Relaxed structures: IrCuAl2

Films of IrCuAl2 with (110) faces were cut to different thicknesses. Each has the bulk's composition, and bare surfaces. Indices refer to the conventional cell of the ordered crystal (Cmme). The in-plane lattice was held at the bulk's, and all atoms relaxed.

The (110) surface of IrCuAl2 (Cmme), 4.3 Å film, relaxed in r2SCAN (VASP):
8
Lattice="5.2043 0 0 0 4.7601 0 0 0 15.1439" pbc="T T F"
Al 1.01 0.373 6.418
Al 2.698 2.754 6.403
Cu 5.163 2.702 6.479
Ir 3.636 0.37 6.705
Ir 1.568 3.747 8.439
Cu 0.041 1.415 8.664
Al 2.506 1.363 8.741
Al 4.194 3.744 8.726

The (110) surface of IrCuAl2 (Cmme), 4.3 Å film, relaxed in PBEsol (VASP):
8
Lattice="5.2007 0 0 0 4.7554 0 0 0 15.1439" pbc="T T F"
Al 1.007 0.375 6.404
Al 2.701 2.752 6.39
Cu 5.163 2.702 6.489
Ir 3.636 0.374 6.719
Ir 1.564 3.739 8.425
Cu 0.038 1.411 8.655
Al 4.194 3.738 8.74
Al 2.5 1.362 8.753

The (110) surface of IrCuAl2 (Cmme), 6.4 Å film, relaxed in r2SCAN (VASP):
12
Lattice="5.2043 0 0 0 4.7601 0 0 0 17.2877" pbc="T T F"
Al 2.618 2.763 6.373
Al 0.937 0.303 6.478
Cu 5.126 2.683 6.497
Ir 3.582 0.348 6.652
Cu 0.049 1.383 8.644
Al 2.576 1.383 8.644
Ir 1.628 3.763 8.644
Al 4.28 3.763 8.644
Ir 3.582 2.419 10.636
Cu 5.126 0.084 10.791
Al 0.937 2.463 10.81
Al 2.618 0.004 10.915

The (110) surface of IrCuAl2 (Cmme), 6.4 Å film, relaxed in PBEsol (VASP):
12
Lattice="5.2007 0 0 0 4.7554 0 0 0 17.2877" pbc="T T F"
Al 2.617 2.759 6.362
Al 0.935 0.303 6.468
Cu 5.122 2.682 6.5
Ir 3.581 0.348 6.655
Cu 0.046 1.382 8.644
Al 2.57 1.382 8.644
Ir 1.628 3.76 8.644
Al 4.281 3.76 8.644
Ir 3.581 2.416 10.633
Cu 5.122 0.082 10.788
Al 0.935 2.461 10.82
Al 2.617 0.005 10.926

The (110) surface of IrCuAl2 (Cmme), 8.6 Å film, relaxed in r2SCAN (VASP):
16
Lattice="5.2043 0 0 0 4.7601 0 0 0 19.4316" pbc="T T F"
Al 2.668 2.754 6.343
Al 0.957 0.294 6.489
Cu 5.173 2.676 6.516
Ir 3.603 0.332 6.647
Al 2.611 1.409 8.616
Cu 0.046 1.371 8.664
Al 4.305 3.741 8.659
Ir 1.656 3.768 8.661
Al 2.594 0.007 10.815
Cu 5.159 0.045 10.768
Al 0.899 2.435 10.772
Ir 3.548 2.408 10.771
Ir 1.601 1.084 12.784
Al 4.248 1.122 12.943
Cu 0.032 3.5 12.915
Al 2.536 3.423 13.089

The (110) surface of IrCuAl2 (Cmme), 8.6 Å film, relaxed in PBEsol (VASP):
16
Lattice="5.2007 0 0 0 4.7554 0 0 0 19.4316" pbc="T T F"
Al 2.675 2.747 6.329
Al 0.962 0.296 6.474
Cu 5.177 2.676 6.527
Ir 3.608 0.329 6.656
Al 2.606 1.411 8.618
Cu 0.043 1.363 8.661
Al 4.304 3.733 8.668
Ir 1.655 3.766 8.652
Al 2.595 0.004 10.814
Cu 5.158 0.051 10.77
Al 0.897 2.437 10.763
Ir 3.546 2.404 10.779
Ir 1.593 1.085 12.776
Cu 0.024 3.494 12.904
Al 4.239 1.118 12.957
Al 2.525 3.423 13.102
